Relaxed structures: SnSSe

Sheets with different numbers of (0001) layers were taken from layered SnSSe, stacked as in the bulk. Each sheet stands free in vacuum, and its atoms and in-plane lattice relaxed.

SnSSe (P3m1), relaxed in PBE+D3(BJ) (GPAW):
{"group": "P3m1", "cell": {"a": 3.749, "c": 17.686}, "sites": [["S", "1b", "1/3", "2/3", 0.0908], ["S", "1c", "2/3", "1/3", 0.2452], ["S", "1c", "2/3", "1/3", 0.5785], ["Se", "1b", "1/3", "2/3", 0.4186], ["Se", "1b", "1/3", "2/3", 0.7522], ["Se", "1c", "2/3", "1/3", 0.9174], ["Sn", "1a", 0, 0, 0.0087], ["Sn", "1a", 0, 0, 0.3275], ["Sn", "1a", 0, 0, 0.661]]}

SnSSe (P3m1), relaxed in revPBE+D3(BJ) (SIESTA):
{"group": "P3m1", "cell": {"a": 3.78, "c": 17.061}, "sites": [["S", "1b", "1/3", "2/3", 0.0977], ["S", "1c", "2/3", "1/3", 0.2397], ["S", "1c", "2/3", "1/3", 0.5733], ["Se", "1b", "1/3", "2/3", 0.4208], ["Se", "1b", "1/3", "2/3", 0.755], ["Se", "1c", "2/3", "1/3", 0.9165], ["Sn", "1a", 0, 0, 0.0121], ["Sn", "1a", 0, 0, 0.3255], ["Sn", "1a", 0, 0, 0.6595]]}

A sheet of SnSSe (P3m1), 1 layer, relaxed in revPBE+D3(BJ) (SIESTA):
3
Lattice="3.765 0 0 -1.8825 3.2606 0 0 0 16.0714" pbc="T T F"
Se 1.882 1.087 6.473
Sn 0 0 8.117
S 0 2.174 9.599

A sheet of SnSSe (P3m1), 2 layers, relaxed in PBE+D3(BJ) (GPAW):
6
Lattice="3.7447 0 0 -1.8724 3.243 0 0 0 21.8799" pbc="T T F"
Se 1.872 1.081 6.492
Sn 0 0 8.109
S 0 2.162 9.566
S 1.872 1.081 12.316
Sn 0 0 13.773
Se 0 2.162 15.39

A sheet of SnSSe (P3m1), 2 layers, relaxed in revPBE+D3(BJ) (SIESTA):
6
Lattice="3.7808 0 0 -1.8904 3.2742 0 0 0 21.8799" pbc="T T F"
Se 1.89 1.091 6.641
Sn 0 0 8.277
S 0 2.183 9.741
S 1.89 1.091 12.141
Sn 0 0 13.605
Se 0 2.183 15.241

A sheet of SnSSe (P3m1), 3 layers, relaxed in PBE+D3(BJ) (GPAW):
9
Lattice="3.7453 0 0 -1.8726 3.2435 0 0 0 27.792" pbc="T T F"
Se 1.873 1.081 6.481
Sn 0 0 8.097
S 0 2.162 9.554
S 1.873 1.081 12.312
Sn 0 0 13.768
Se 0 2.162 15.382
S 1.873 1.081 18.234
Sn 0 0 19.694
Se 0 2.162 21.31

A sheet of SnSSe (P3m1), 3 layers, relaxed in revPBE+D3(BJ) (SIESTA):
9
Lattice="3.7795 0 0 -1.8898 3.2732 0 0 0 27.792" pbc="T T F"
Se 1.89 1.091 6.757
Sn 0 0 8.394
S 0 2.182 9.858
S 1.89 1.091 12.273
Sn 0 0 13.736
Se 0 2.182 15.363
S 1.89 1.091 17.958
Sn 0 0 19.429
Se 0 2.182 21.065
